FeCo4Ga5 (P4/mmm)

The starting structure is a calculated one from the Alexandria database (agm003644765).

The geometry is from PBEsol (our DFT code, 420 eV cutoff) under symmetry constraints. Single-point runs followed with the hybrid HSE06 (our DFT code) and r2SCAN (VASP). Values from the machine-learned potential PET-OMat-S follow a separate relaxation.

Computing times, on virtual CPUs of a shared AMD EPYC server
Method | k-points | One run
PBEsol (our DFT code) | 12×12×3 | 80 s on 1 CPU
r2SCAN (VASP) | 12×12×3 | not given
HSE06 (our DFT code) | 11×11×3 | 2.9 min on 16 CPUs
PET-OMat-S | n/a | under 1 s on 1 CPU
PBEsol+DMFT (w2dynamics) | 12×12×2 | not given
One run is the wall time to compute the 10-atom cell from scratch, at fixed geometry with those k-points, plus any analysis of its bands, orbitals and charges, which differs between methods. DMFT's k-points and times are for primitive cells, which can have fewer atoms, and one run covers its bands and all the iterations of its loop.

HSE06 tends to make a metal's bands too wide and its moments too large, so a GGA is often nearer to measurement. The density of states is a broadened average over interpolated bands, and can be 20% or more from the value at the Fermi level itself. The spins were started parallel, and another order may lie lower. A review of the runs doubts the spin moment per atom, formation energy and density of states from HSE06 (our DFT code), as the run may have ended in a false, metastable or unconverged electronic or spin state.

The crystal is tetragonal, P4/mmm (No. 123), with a = 2.843 Å, c = 14.188 Å. Its sites are Fe 1a (0, 0, 0); Co 2g (0, 0, 0.2015), 2g (0, 0, 0.4004); Ga 1d (1/2, 1/2, 1/2), 2h (1/2, 1/2, 0.0989), 2h (1/2, 1/2, 0.2996).

Property | Method and value
Formation energy (eV/atom) | PBEsol gives −0.299, PET-OMat-S gives −0.228
Spin moment per atom (μB) | PBEsol gives 0.02, HSE06 gives 0.14, r2SCAN gives 0.20
Volume per atom (Å³) | PBEsol gives 11.47, PET-OMat-S gives 11.99
Bulk modulus (GPa) | PBEsol gives 201, PET-OMat-S gives 173
Density of states at E_F (states/eV per atom) | PBEsol gives 0.58, HSE06 gives 0.22, r2SCAN gives 0.51
Shear modulus (GPa) | PBEsol gives 94, PET-OMat-S gives 68
Debye temperature from elasticity (K) | PBEsol gives 469, PET-OMat-S gives 404
Highest phonon at Γ (cm⁻¹) | PBEsol gives 278, PET-OMat-S gives 259

It has no band gap in PBEsol, and the states at the Fermi level are mainly Co d and Fe d. It has none in HSE06 either. Dynamical mean-field theory (PBEsol+DMFT in w2dynamics; U = 7.3 eV and J = 0.88 eV on Co d; U = 6.6 eV and J = 0.82 eV on Fe d) describes the paramagnet at 600 K. Such results depend on U and J. The paramagnet is a Fermi liquid. It has a mass enhancement of 1.5 and no large unscreened d moment.

At 0 K, PBEsol finds no imaginary vibration at the zone centre.